Relaxed structures: VMo

The amount of Ta in VMo was varied, by putting it in place of one V atom (next to 8 Mo and 6 V) in cells of 32, 16 and 8 atoms. In each cell the atoms and the lattice relaxed.

VMo (Pmmn), relaxed in PBEsol (our DFT code):
{"group": "Pmmn", "origin": 2, "cell": {"a": 3.053, "b": 4.327, "c": 8.536}, "sites": [["Mo", "2a", 0.25, 0.25, 0.4993], ["Mo", "2b", 0.25, 0.75, 0.7576], ["V", "2a", 0.25, 0.25, 0.0006], ["V", "2b", 0.25, 0.75, 0.2427]]}

VMo (Pmmn), relaxed in HSE06 (our DFT code):
{"group": "Pmmn", "origin": 2, "cell": {"a": 3.059, "b": 4.38, "c": 8.452}, "sites": [["Mo", "2a", 0.25, 0.25, 0.5004], ["Mo", "2b", 0.25, 0.75, 0.7589], ["V", "2a", 0.25, 0.25, 0.9999], ["V", "2b", 0.25, 0.75, 0.242]]}

VMo (Pmmn), relaxed in LDA (SIESTA):
{"group": "Pmmn", "origin": 2, "cell": {"a": 3.039, "b": 4.309, "c": 8.492}, "sites": [["Mo", "2a", 0.25, 0.25, 0.4997], ["Mo", "2b", 0.25, 0.75, 0.7582], ["V", "2a", 0.25, 0.25, 0.0002], ["V", "2b", 0.25, 0.75, 0.2423]]}

Ta substituting for V (next to 8 Mo and 6 V) in VMo (Pmmn), 6.25% Ta, relaxed in r2SCAN (our DFT code):
{"group": "Fmm2", "cell": {"a": 8.748, "b": 12.367, "c": 17.213}, "sites": [["Mo", "4a", 0, 0, 0.3712], ["Mo", "4a", 0, 0, 0.8708], ["Mo", "8b", 0.25, 0.25, 0.4999], ["Mo", "8c", 0, 0.1246, 0.499], ["Mo", "8c", 0, 0.1263, 0.9978], ["Mo", "8c", 0, 0.2497, 0.8713], ["Mo", "8d", 0.2491, 0, 0.4996], ["Mo", "16e", 0.246, 0.1264, 0.6287], ["Ta", "4a", 0, 0, 0.129], ["V", "4a", 0, 0, 0.6286], ["V", "8b", 0.25, 0.25, 0.2501], ["V", "8c", 0, 0.124, 0.751], ["V", "8c", 0, 0.1285, 0.2531], ["V", "8c", 0, 0.2486, 0.6287], ["V", "8d", 0.2491, 0, 0.7501], ["V", "16e", 0.25, 0.1249, 0.3712]]}

Ta substituting for V (next to 8 Mo and 6 V) in VMo (Pmmn), 6.25% Ta, relaxed in PBEsol (our DFT code):
{"group": "Fmm2", "cell": {"a": 8.686, "b": 12.271, "c": 17.114}, "sites": [["Mo", "4a", 0, 0, 0.3713], ["Mo", "4a", 0, 0, 0.8709], ["Mo", "8b", 0.25, 0.25, 0.4998], ["Mo", "8c", 0, 0.1247, 0.4991], ["Mo", "8c", 0, 0.1263, 0.9979], ["Mo", "8c", 0, 0.2497, 0.8713], ["Mo", "8d", 0.249, 0, 0.4995], ["Mo", "16e", 0.2461, 0.1264, 0.6287], ["Ta", "4a", 0, 0, 0.129], ["V", "4a", 0, 0, 0.6286], ["V", "8b", 0.25, 0.25, 0.2503], ["V", "8c", 0, 0.1241, 0.7508], ["V", "8c", 0, 0.1282, 0.2528], ["V", "8c", 0, 0.2486, 0.6286], ["V", "8d", 0.2489, 0, 0.7504], ["V", "16e", 0.25, 0.1249, 0.3712]]}

Ta substituting for V (next to 8 Mo and 6 V) in VMo (Pmmn), 6.25% Ta, relaxed in HSE06 (our DFT code):
{"group": "Fmm2", "cell": {"a": 8.756, "b": 12.319, "c": 17.003}, "sites": [["Mo", "4a", 0, 0, 0.3707], ["Mo", "4a", 0, 0, 0.8703], ["Mo", "8b", 0.25, 0.25, 0.4994], ["Mo", "8c", 0, 0.1245, 0.4993], ["Mo", "8c", 0, 0.1266, 0.998], ["Mo", "8c", 0, 0.2494, 0.8707], ["Mo", "8d", 0.2494, 0, 0.4991], ["Mo", "16e", 0.2454, 0.1265, 0.6293], ["Ta", "4a", 0, 0, 0.1295], ["V", "4a", 0, 0, 0.629], ["V", "8b", 0.25, 0.25, 0.2505], ["V", "8c", 0, 0.1228, 0.7507], ["V", "8c", 0, 0.1303, 0.2531], ["V", "8c", 0, 0.2481, 0.629], ["V", "8d", 0.2492, 0, 0.7504], ["V", "16e", 0.2498, 0.1248, 0.8708]]}

Ta substituting for V (next to 8 Mo and 6 V) in VMo (Pmmn), 12.5% Ta, relaxed in r2SCAN (our DFT code):
16
Lattice="-3.1005 4.4045 0 -3.1005 -4.4045 0 3.1005 0 8.6224" pbc="T T T"
V -3.1 -0.004 0.012
V 0 0.004 0.012
V -4.614 -2.202 0.061
V -1.587 -2.202 0.061
Mo -3.1 -2.202 2.091
V -4.651 0 2.088
V -1.55 0 2.088
Mo -3.1 2.202 2.091
Mo -1.535 -2.202 4.262
Mo -3.101 0.003 4.298
Mo 0 -0.003 4.298
Mo -1.566 2.202 4.262
V 0 -2.202 6.531
Mo -1.55 0 6.525
Mo 1.55 0 6.525
Ta 0 2.202 6.53

Ta substituting for V (next to 8 Mo and 6 V) in VMo (Pmmn), 12.5% Ta, relaxed in PBEsol (our DFT code):
16
Lattice="-3.0772 4.3658 0 -3.0772 -4.3658 0 3.0772 0 8.5824" pbc="T T T"
V -3.077 -0.005 0.017
V 0 0.005 0.017
V -4.582 -2.183 0.055
V -1.573 -2.183 0.055
Mo -3.077 -2.183 2.083
V -4.616 0 2.08
V -1.539 0 2.08
Mo -3.077 2.183 2.081
Mo -1.524 -2.183 4.244
Mo -1.553 2.183 4.244
Mo -3.077 0.004 4.275
Mo 0 -0.004 4.275
V 0 -2.183 6.5
Mo -1.539 0 6.494
Mo 1.539 0 6.494
Ta 0 2.183 6.5

Ta substituting for V (next to 8 Mo and 6 V) in VMo (Pmmn), 12.5% Ta, relaxed in HSE06 (our DFT code):
16
Lattice="-3.0924 4.4067 0 -3.0924 -4.4067 0 3.0924 0 8.5179" pbc="T T T"
V -3.092 -0.003 0.023
V 0 0.003 0.023
V -4.59 -2.203 0.066
V -1.595 -2.203 0.066
Mo -3.092 -2.203 2.051
V -4.639 0 2.052
V -1.546 0 2.052
Mo -3.092 2.203 2.057
Mo -1.526 -2.203 4.211
Mo -3.092 0 4.237
Mo 0 0 4.237
Mo -1.566 2.203 4.211
V 0 -2.203 6.453
Mo -1.546 0 6.455
Mo 1.546 0 6.455
Ta 0 2.203 6.458

Ta substituting for V (next to 8 Mo and 6 V) in VMo (Pmmn), 25% Ta, relaxed in r2SCAN (our DFT code):
8
Lattice="3.1205 0 0 0 4.4286 0 0 0 8.6894" pbc="T T T"
V 0 0 0.028
V 1.56 2.214 0.107
V 1.56 0 2.105
Mo 0 2.214 2.113
Mo 0 0 4.312
Mo 1.56 2.214 4.26
Mo 1.56 0 6.566
Ta 0 2.214 6.578

Ta substituting for V (next to 8 Mo and 6 V) in VMo (Pmmn), 25% Ta, relaxed in PBEsol (our DFT code):
8
Lattice="3.0964 0 0 0 4.394 0 0 0 8.6449" pbc="T T T"
V 0 0 0.035
V 1.548 2.197 0.099
V 1.548 0 2.096
Mo 0 2.197 2.102
Mo 1.548 2.197 4.24
Mo 0 0 4.287
Mo 1.548 0 6.532
Ta 0 2.197 6.544

Ta substituting for V (next to 8 Mo and 6 V) in VMo (Pmmn), 25% Ta, relaxed in HSE06 (our DFT code):
8
Lattice="3.1094 0 0 0 4.4336 0 0 0 8.5912" pbc="T T T"
V 0 0 0.039
V 1.555 2.217 0.118
V 1.555 0 2.069
Mo 0 2.217 2.078
Mo 1.555 2.217 4.208
Mo 0 0 4.253
Mo 1.555 0 6.502
Ta 0 2.217 6.506

Ta substituting for V (next to 8 Mo and 6 V) in VMo (Pmmn), 25% Ta, relaxed in LDA (SIESTA):
8
Lattice="3.0819 0 0 0 4.3714 0 0 0 8.6029" pbc="T T T"
V 0 0 0.038
V 1.541 2.186 0.093
V 1.541 0 2.083
Mo 0 2.186 2.086
Mo 1.541 2.186 4.225
Mo 0 0 4.263
Mo 1.541 0 6.507
Ta 0 2.186 6.514
